Relaxed structures: Sr4Al6O12Te

In Sr4Al6O12Te, every Al atom was replaced by Ga or In. Each began in the structure of Sr4Al6O12Te, and the atoms and the lattice relaxed within its symmetry.

Sr4Al6O12Te (I-43m), relaxed in PBEsol:
{"group": "I-43m", "cell": {"a": 9.377}, "sites": [["Al", "12d", 0, 0.25, 0.5], ["O", "24g", 0.0404, 0.3438, 0.3438], ["Sr", "8c", 0.2044, 0.2044, 0.7956], ["Te", "2a", 0, 0, 0]]}

Sr4Al6O12Te (I-43m), relaxed in LC-ωPBE:
{"group": "I-43m", "cell": {"a": 9.386}, "sites": [["Al", "12d", 0, 0.25, 0.5], ["O", "24g", 0.0364, 0.3442, 0.3442], ["Sr", "8c", 0.2055, 0.2055, 0.7945], ["Te", "2a", 0, 0, 0]]}

Sr4Ga6O12Te (I-43m), relaxed in PBEsol:
{"group": "I-43m", "cell": {"a": 9.59}, "sites": [["Ga", "12d", 0, 0.25, 0.5], ["O", "24g", 0.0581, 0.3427, 0.3427], ["Sr", "8c", 0.1956, 0.1956, 0.8044], ["Te", "2a", 0, 0, 0]]}

Sr4Ga6O12Te (I-43m), relaxed in r2SCAN:
{"group": "I-43m", "cell": {"a": 9.618}, "sites": [["Ga", "12d", 0, 0.25, 0.5], ["O", "24g", 0.0535, 0.3422, 0.3422], ["Sr", "8c", 0.1979, 0.1979, 0.8021], ["Te", "2a", 0, 0, 0]]}

Sr4Ga6O12Te (I-43m), relaxed in LC-ωPBE:
{"group": "I-43m", "cell": {"a": 9.598}, "sites": [["Ga", "12d", 0, 0.25, 0.5], ["O", "24g", 0.0534, 0.3434, 0.3434], ["Sr", "8c", 0.1972, 0.1972, 0.8028], ["Te", "2a", 0, 0, 0]]}

Sr4In6O12Te (I-43m), relaxed in PBEsol:
{"group": "I-43m", "cell": {"a": 10.203}, "sites": [["In", "12d", 0, 0.25, 0.5], ["O", "24g", 0.0895, 0.3516, 0.3516], ["Sr", "8c", 0.183, 0.183, 0.817], ["Te", "2a", 0, 0, 0]]}

Sr4In6O12Te (I-43m), relaxed in LC-ωPBE:
{"group": "I-43m", "cell": {"a": 10.199}, "sites": [["In", "12d", 0, 0.25, 0.5], ["O", "24g", 0.0853, 0.3519, 0.3519], ["Sr", "8c", 0.1843, 0.1843, 0.8157], ["Te", "2a", 0, 0, 0]]}

Sr4Ga6O12Te (I-43m), held on the lattice of Sr4Al6O12Te, relaxed in HSE06:
{"group": "I-43m", "cell": {"a": 9.389}, "sites": [["Ga", "12d", 0, 0.25, 0.5], ["O", "24g", 0.0583, 0.3407, 0.3407], ["Sr", "8c", 0.193, 0.193, 0.807], ["Te", "2a", 0, 0, 0]]}

Sr4Ga6O12Te (I-43m), held on the lattice of Sr4Al6O12Te, relaxed in PBEsol:
{"group": "I-43m", "cell": {"a": 9.377}, "sites": [["Ga", "12d", 0, 0.25, 0.5], ["O", "24g", 0.0579, 0.3379, 0.3379], ["Sr", "8c", 0.1928, 0.1928, 0.8072], ["Te", "2a", 0, 0, 0]]}

Sr4Ga6O12Te (I-43m), held on the lattice of Sr4Al6O12Te, relaxed in r2SCAN:
{"group": "I-43m", "cell": {"a": 9.394}, "sites": [["Ga", "12d", 0, 0.25, 0.5], ["O", "24g", 0.054, 0.3377, 0.3377], ["Sr", "8c", 0.1947, 0.1947, 0.8053], ["Te", "2a", 0, 0, 0]]}

Sr4Ga6O12Te (I-43m), held on the lattice of Sr4Al6O12Te, relaxed in LC-ωPBE:
{"group": "I-43m", "cell": {"a": 9.387}, "sites": [["Ga", "12d", 0, 0.25, 0.5], ["O", "24g", 0.0555, 0.3403, 0.3403], ["Sr", "8c", 0.1939, 0.1939, 0.8061], ["Te", "2a", 0, 0, 0]]}
